Relaxed structures: TaV3C4

In TaV3C4, every Ta atom was replaced by Zr, Nb or Hf. Each began in the structure of TaV3C4, and the atoms and the lattice relaxed within its symmetry.

TaV3C4 (Pm-3m), relaxed in LDA (GPAW):
{"group": "Pm-3m", "cell": {"a": 4.196}, "sites": [["C", "1a", 0, 0, 0], ["C", "3c", 0, 0.5, 0.5], ["Ta", "1b", 0.5, 0.5, 0.5], ["V", "3d", 0, 0, 0.5]]}

TaV3C4 (Pm-3m), relaxed in r2SCAN-L (VASP):
{"group": "Pm-3m", "cell": {"a": 4.262}, "sites": [["C", "1a", 0, 0, 0], ["C", "3c", 0, 0.5, 0.5], ["Ta", "1b", 0.5, 0.5, 0.5], ["V", "3d", 0, 0, 0.5]]}

ZrV3C4 (Pm-3m), relaxed in LDA (GPAW):
{"group": "Pm-3m", "cell": {"a": 4.247}, "sites": [["C", "1a", 0, 0, 0], ["C", "3c", 0, 0.5, 0.5], ["V", "3d", 0, 0, 0.5], ["Zr", "1b", 0.5, 0.5, 0.5]]}

ZrV3C4 (Pm-3m), relaxed in r2SCAN-L (VASP):
{"group": "Pm-3m", "cell": {"a": 4.321}, "sites": [["C", "1a", 0, 0, 0], ["C", "3c", 0, 0.5, 0.5], ["V", "3d", 0, 0, 0.5], ["Zr", "1b", 0.5, 0.5, 0.5]]}

NbV3C4 (Pm-3m), relaxed in PBEsol (our DFT code):
{"group": "Pm-3m", "cell": {"a": 4.221}, "sites": [["C", "1a", 0, 0, 0], ["C", "3c", 0, 0.5, 0.5], ["Nb", "1b", 0.5, 0.5, 0.5], ["V", "3d", 0, 0, 0.5]]}

NbV3C4 (Pm-3m), relaxed in LDA (GPAW):
{"group": "Pm-3m", "cell": {"a": 4.193}, "sites": [["C", "1a", 0, 0, 0], ["C", "3c", 0, 0.5, 0.5], ["Nb", "1b", 0.5, 0.5, 0.5], ["V", "3d", 0, 0, 0.5]]}

NbV3C4 (Pm-3m), relaxed in r2SCAN (VASP):
{"group": "Pm-3m", "cell": {"a": 4.253}, "sites": [["C", "1a", 0, 0, 0], ["C", "3c", 0, 0.5, 0.5], ["Nb", "1b", 0.5, 0.5, 0.5], ["V", "3d", 0, 0, 0.5]]}

NbV3C4 (Pm-3m), relaxed in r2SCAN-L (VASP):
{"group": "Pm-3m", "cell": {"a": 4.261}, "sites": [["C", "1a", 0, 0, 0], ["C", "3c", 0, 0.5, 0.5], ["Nb", "1b", 0.5, 0.5, 0.5], ["V", "3d", 0, 0, 0.5]]}

NbV3C4 (Pm-3m), relaxed in HSE06 (our DFT code):
{"group": "Pm-3m", "cell": {"a": 4.216}, "sites": [["C", "1a", 0, 0, 0], ["C", "3c", 0, 0.5, 0.5], ["Nb", "1b", 0.5, 0.5, 0.5], ["V", "3d", 0, 0, 0.5]]}

HfV3C4 (Pm-3m), relaxed in LDA (GPAW):
{"group": "Pm-3m", "cell": {"a": 4.237}, "sites": [["C", "1a", 0, 0, 0], ["C", "3c", 0, 0.5, 0.5], ["Hf", "1b", 0.5, 0.5, 0.5], ["V", "3d", 0, 0, 0.5]]}

HfV3C4 (Pm-3m), relaxed in r2SCAN (VASP):
{"group": "Pm-3m", "cell": {"a": 4.293}, "sites": [["C", "1a", 0, 0, 0], ["C", "3c", 0, 0.5, 0.5], ["Hf", "1b", 0.5, 0.5, 0.5], ["V", "3d", 0, 0, 0.5]]}

HfV3C4 (Pm-3m), relaxed in r2SCAN-L (VASP):
{"group": "Pm-3m", "cell": {"a": 4.303}, "sites": [["C", "1a", 0, 0, 0], ["C", "3c", 0, 0.5, 0.5], ["Hf", "1b", 0.5, 0.5, 0.5], ["V", "3d", 0, 0, 0.5]]}

HfV3C4 (Pm-3m), relaxed in HSE06 (our DFT code):
{"group": "Pm-3m", "cell": {"a": 4.261}, "sites": [["C", "1a", 0, 0, 0], ["C", "3c", 0, 0.5, 0.5], ["Hf", "1b", 0.5, 0.5, 0.5], ["V", "3d", 0, 0, 0.5]]}

ZrV3C4 (Pm-3m), held on the lattice of TaV3C4, relaxed in PBEsol (our DFT code):
{"group": "Pm-3m", "cell": {"a": 4.222}, "sites": [["C", "1a", 0, 0, 0], ["C", "3c", 0, 0.5, 0.5], ["V", "3d", 0, 0, 0.5], ["Zr", "1b", 0.5, 0.5, 0.5]]}

ZrV3C4 (Pm-3m), held on the lattice of TaV3C4, relaxed in LDA (GPAW):
{"group": "Pm-3m", "cell": {"a": 4.196}, "sites": [["C", "1a", 0, 0, 0], ["C", "3c", 0, 0.5, 0.5], ["V", "3d", 0, 0, 0.5], ["Zr", "1b", 0.5, 0.5, 0.5]]}

ZrV3C4 (Pm-3m), held on the lattice of TaV3C4, relaxed in r2SCAN (VASP):
{"group": "Pm-3m", "cell": {"a": 4.253}, "sites": [["C", "1a", 0, 0, 0], ["C", "3c", 0, 0.5, 0.5], ["V", "3d", 0, 0, 0.5], ["Zr", "1b", 0.5, 0.5, 0.5]]}

ZrV3C4 (Pm-3m), held on the lattice of TaV3C4, relaxed in r2SCAN-L (VASP):
{"group": "Pm-3m", "cell": {"a": 4.262}, "sites": [["C", "1a", 0, 0, 0], ["C", "3c", 0, 0.5, 0.5], ["V", "3d", 0, 0, 0.5], ["Zr", "1b", 0.5, 0.5, 0.5]]}

ZrV3C4 (Pm-3m), held on the lattice of TaV3C4, relaxed in HSE06 (our DFT code):
{"group": "Pm-3m", "cell": {"a": 4.219}, "sites": [["C", "1a", 0, 0, 0], ["C", "3c", 0, 0.5, 0.5], ["V", "3d", 0, 0, 0.5], ["Zr", "1b", 0.5, 0.5, 0.5]]}
